Relaxed structures: HfTaPtS6

In HfTaPtS6, a fraction x of the Hf atoms was replaced by Ti. Every composition used one cell of 18 atoms with 2 of these sites, and the atoms and the lattice relaxed.

HfTaPtS6 (Cm), relaxed in r2SCAN+D3(BJ) (VASP):
{"group": "Cm", "cell": {"a": 13.13, "b": 3.522, "c": 8.208, "beta": 105.9}, "sites": [["Hf", "2a", 0.3378, 0, 0.674], ["Pt", "2a", 0.4988, 0.5, 0.9919], ["S", "2a", 0.0315, 0.5, 0.8115], ["S", "2a", 0.1349, 0, 0.5311], ["S", "2a", 0.1835, 0, 0.138], ["S", "2a", 0.3084, 0.5, 0.8706], ["S", "2a", 0.359, 0.5, 0.4573], ["S", "2a", 0.4776, 0, 0.1803], ["Ta", "2a", 0.1677, 0.5, 0.3453]]}

HfTaPtS6 (started in Cm), relaxed in rev-vdW-DF2 (VASP) (doubtful: it relaxed to a cell whose proportions differ from the given one's by over 8%):
18
Lattice="-6.5427 1.759 0.0945 0.0006 7.0384 0.0003 2.1134 -3.5194 -7.8903" pbc="T T T"
Pt -4.422 1.759 -7.707
Pt -4.422 5.278 -7.707
S -2.148 -1.76 -6.826
S -2.147 1.76 -6.826
S 1.264 -1.76 -6.362
S 1.264 1.759 -6.362
Hf -3.002 0 -5.274
Hf -3.002 3.52 -5.274
S -0.62 -0.001 -4.184
S -0.62 3.518 -4.184
S -3.761 1.76 -3.533
S -3.761 5.279 -3.532
Ta -1.48 1.759 -2.711
Ta -1.48 5.278 -2.711
S -5.857 3.519 -1.337
S -5.857 7.038 -1.337
S -2.118 3.519 -1.044
S -2.118 7.038 -1.044

HfTiTa2Pt2S12 (P1), relaxed in rev-vdW-DF2 (VASP) (doubtful: it relaxed to a cell whose proportions differ from the given one's by over 8%):
18
Lattice="-6.5112 1.7417 0.0907 -0.0002 6.9661 0.0012 2.0991 -3.4845 -7.8701" pbc="T T T"
Pt -4.402 1.741 -7.703
Pt -4.401 5.217 -7.701
S -2.165 -1.667 -6.758
S -2.174 1.663 -6.752
S 1.182 1.738 -6.373
S 1.443 -1.747 -6.288
Hf -3.066 3.491 -5.349
Ti -2.867 0.003 -5.095
S -0.584 0 -4.169
S -0.645 3.482 -4.218
S -3.76 1.723 -3.554
S -3.758 5.241 -3.561
Ta -1.514 1.746 -2.744
Ta -1.504 5.228 -2.719
S -5.83 6.959 -1.372
S -5.824 3.483 -1.334
S -2.124 3.477 -1.055
S -2.132 6.974 -1.039

TiTaPtS6 (P1), relaxed in r2SCAN+D3(BJ) (VASP) (doubtful: the cells may differ in a second way, such as a distortion that only some of them made, so their differences needn't come from the stated change):
18
Lattice="-6.4593 1.6798 0.1367 0.0516 6.9093 0.0319 2.1067 -3.4747 -7.8786" pbc="T T T"
Pt -4.309 1.621 -7.652
Pt -4.284 5.076 -7.636
S -2.148 -1.715 -6.686
S -2.122 1.74 -6.67
S 1.391 -1.783 -6.323
S 1.417 1.671 -6.307
Ti -2.9 0.083 -5.195
Ti -2.874 3.537 -5.179
S -0.626 -0.07 -4.188
S -0.6 3.385 -4.172
S -3.699 1.728 -3.567
S -3.673 5.183 -3.551
Ta -1.496 1.673 -2.709
Ta -1.47 5.128 -2.693
S -5.761 3.368 -1.293
S -5.735 6.823 -1.277
S -2.087 3.393 -1.016
S -2.061 6.848 -1

TiTaPtS6 (P1), relaxed in rev-vdW-DF2 (VASP) (doubtful: it relaxed to a cell whose proportions differ from the given one's by over 8%):
18
Lattice="-6.4418 1.6609 0.1385 0.0724 6.9114 0.042 2.092 -3.481 -7.8436" pbc="T T T"
Pt -4.288 1.574 -7.583
Pt -4.252 5.029 -7.562
S -2.105 -1.722 -6.662
S -2.069 1.734 -6.641
S 1.357 -1.808 -6.256
S 1.393 1.648 -6.235
Ti -2.902 0.097 -5.187
Ti -2.865 3.553 -5.166
S -0.606 -0.077 -4.194
S -0.57 3.378 -4.173
S -3.717 1.719 -3.535
S -3.681 5.175 -3.514
Ta -1.499 1.68 -2.717
Ta -1.463 5.136 -2.696
S -5.734 3.326 -1.287
S -5.697 6.781 -1.266
S -2.075 3.389 -0.998
S -2.038 6.845 -0.977
